Relaxed structures: Au4Ag2Li3

In Au4Ag2Li3, a fraction x of the Li atoms was replaced by Cd. Every composition used one cell of 9 atoms with 3 of these sites, and the atoms and the lattice relaxed.

Au4Ag2Li3 (C2/m), relaxed in r2SCAN:
{"group": "C2/m", "cell": {"a": 12.064, "b": 4.0, "c": 6.401, "beta": 108.38}, "sites": [["Ag", "4i", 0.1638, 0.5, 0.0007], ["Au", "4i", 0.051, 0.5, 0.3327], ["Au", "4i", 0.2237, 0, 0.3291], ["Li", "2a", 0, 0, 0], ["Li", "4i", 0.1155, 0, 0.6547]]}

Au4Ag2Li3 (C2/m), relaxed in HISS:
{"group": "C2/m", "cell": {"a": 12.114, "b": 4.019, "c": 6.443, "beta": 108.37}, "sites": [["Ag", "4i", 0.163, 0.5, 0.0008], ["Au", "4i", 0.0526, 0.5, 0.336], ["Au", "4i", 0.2236, 0, 0.33], ["Li", "2a", 0, 0, 0], ["Li", "4i", 0.1164, 0, 0.656]]}

Au4Ag2Li2Cd (C2/m), relaxed in PBEsol:
{"group": "C2/m", "cell": {"a": 12.187, "b": 4.031, "c": 6.369, "beta": 108.93}, "sites": [["Ag", "4i", 0.1668, 0.5, 0.9997], ["Au", "4i", 0.0535, 0.5, 0.3408], ["Au", "4i", 0.2263, 0, 0.3327], ["Cd", "2a", 0, 0, 0], ["Li", "4i", 0.1166, 0, 0.6544]]}

Au4Ag2Li2Cd (C2/m), relaxed in HSE06:
{"group": "C2/m", "cell": {"a": 12.403, "b": 4.091, "c": 6.45, "beta": 109.23}, "sites": [["Ag", "4i", 0.1665, 0.5, 0.9987], ["Au", "4i", 0.0539, 0.5, 0.3426], ["Au", "4i", 0.2256, 0, 0.3326], ["Cd", "2a", 0, 0, 0], ["Li", "4i", 0.1175, 0, 0.6514]]}

Au4Ag2Li2Cd (C2/m), relaxed in HISS:
{"group": "C2/m", "cell": {"a": 12.402, "b": 4.097, "c": 6.44, "beta": 109.27}, "sites": [["Ag", "4i", 0.1662, 0.5, 0.9986], ["Au", "4i", 0.0543, 0.5, 0.3427], ["Au", "4i", 0.2251, 0, 0.3324], ["Cd", "2a", 0, 0, 0], ["Li", "4i", 0.1175, 0, 0.6514]]}

Au4Ag2LiCd2 (Cm), relaxed in PBEsol:
{"group": "Cm", "cell": {"a": 12.394, "b": 4.057, "c": 6.45, "beta": 108.95}, "sites": [["Ag", "2a", 0.1658, 0.5, 0.9987], ["Ag", "2a", 0.3317, 0, 0.9943], ["Au", "2a", 0.0555, 0.5, 0.342], ["Au", "2a", 0.2204, 0, 0.336], ["Au", "2a", 0.2723, 0.5, 0.6721], ["Au", "2a", 0.4494, 0, 0.6674], ["Cd", "2a", 0.0013, 0, 0.9933], ["Cd", "2a", 0.3859, 0.5, 0.3382], ["Li", "2a", 0.1177, 0, 0.658]]}

Au4Ag2LiCd2 (Cm), relaxed in HSE06:
{"group": "Cm", "cell": {"a": 12.617, "b": 4.108, "c": 6.537, "beta": 109.07}, "sites": [["Ag", "2a", 0.1657, 0.5, 0.998], ["Ag", "2a", 0.3317, 0, 0.9943], ["Au", "2a", 0.0557, 0.5, 0.3436], ["Au", "2a", 0.2196, 0, 0.3363], ["Au", "2a", 0.2728, 0.5, 0.6716], ["Au", "2a", 0.4496, 0, 0.6671], ["Cd", "2a", 0.0012, 0, 0.9931], ["Cd", "2a", 0.3854, 0.5, 0.3407], ["Li", "2a", 0.1184, 0, 0.6553]]}

Au4Ag2Cd3 (C2/m), relaxed in PBEsol:
{"group": "C2/m", "cell": {"a": 12.541, "b": 4.035, "c": 6.614, "beta": 108.36}, "sites": [["Ag", "4i", 0.1664, 0.5, 0.0017], ["Au", "4i", 0.0526, 0.5, 0.3313], ["Au", "4i", 0.2213, 0, 0.3302], ["Cd", "2a", 0, 0, 0], ["Cd", "4i", 0.117, 0, 0.6663]]}

Au4Ag2Cd3 (C2/m), relaxed in HSE06:
{"group": "C2/m", "cell": {"a": 12.784, "b": 4.051, "c": 6.753, "beta": 108.36}, "sites": [["Ag", "4i", 0.1668, 0.5, 0.002], ["Au", "4i", 0.0518, 0.5, 0.3306], ["Au", "4i", 0.2204, 0, 0.3308], ["Cd", "2a", 0, 0, 0], ["Cd", "4i", 0.1175, 0, 0.6643]]}

Au4Ag2Cd3 (C2/m), relaxed in HISS:
{"group": "C2/m", "cell": {"a": 12.755, "b": 4.044, "c": 6.74, "beta": 108.37}, "sites": [["Ag", "4i", 0.1667, 0.5, 0.0017], ["Au", "4i", 0.0521, 0.5, 0.331], ["Au", "4i", 0.2206, 0, 0.3311], ["Cd", "2a", 0, 0, 0], ["Cd", "4i", 0.1173, 0, 0.6642]]}
